Relaxed structures: TaWMo

In TaWMo, every Mo atom was replaced by Nb, Ru or Re. Each began in the structure of TaWMo, and the atoms and the lattice relaxed within its symmetry.

TaWNb (Amm2), relaxed in PBEsol (VASP):
{"group": "Amm2", "cell": {"a": 3.217, "b": 4.585, "c": 13.684}, "sites": [["Nb", "2a", 0, 0, 0.6676], ["Nb", "2b", 0.5, 0, 0.8357], ["Ta", "2b", 0.5, 0, 0.166], ["Ta", "2b", 0.5, 0, 0.4981], ["W", "2a", 0, 0, 0.3334], ["W", "2a", 0, 0, 0.9992]]}

TaWRu (Amm2), relaxed in PBEsol (VASP):
{"group": "Amm2", "cell": {"a": 3.145, "b": 4.401, "c": 13.537}, "sites": [["Ru", "2a", 0, 0, 0.661], ["Ru", "2b", 0.5, 0, 0.8415], ["Ta", "2b", 0.5, 0, 0.1705], ["Ta", "2b", 0.5, 0, 0.4991], ["W", "2a", 0, 0, 0.3295], ["W", "2a", 0, 0, 0.9984]]}

TaWRe (Amm2), relaxed in PBEsol (VASP):
{"group": "Amm2", "cell": {"a": 3.16, "b": 4.469, "c": 13.484}, "sites": [["Re", "2a", 0, 0, 0.6684], ["Re", "2b", 0.5, 0, 0.8337], ["Ta", "2b", 0.5, 0, 0.1678], ["Ta", "2b", 0.5, 0, 0.4999], ["W", "2a", 0, 0, 0.3327], ["W", "2a", 0, 0, 0.9975]]}

TaWNb (Amm2), held on the lattice of TaWMo, relaxed in r2SCAN (VASP):
{"group": "Amm2", "cell": {"a": 3.204, "b": 4.53, "c": 13.602}, "sites": [["Nb", "2a", 0, 0, 0.6678], ["Nb", "2b", 0.5, 0, 0.8355], ["Ta", "2b", 0.5, 0, 0.1659], ["Ta", "2b", 0.5, 0, 0.4984], ["W", "2a", 0, 0, 0.3333], ["W", "2a", 0, 0, 0.9992]]}

TaWNb (Amm2), held on the lattice of TaWMo, relaxed in PBEsol (VASP):
{"group": "Amm2", "cell": {"a": 3.183, "b": 4.501, "c": 13.512}, "sites": [["Nb", "2a", 0, 0, 0.6676], ["Nb", "2b", 0.5, 0, 0.8352], ["Ta", "2b", 0.5, 0, 0.166], ["Ta", "2b", 0.5, 0, 0.4986], ["W", "2a", 0, 0, 0.3335], ["W", "2a", 0, 0, 0.999]]}
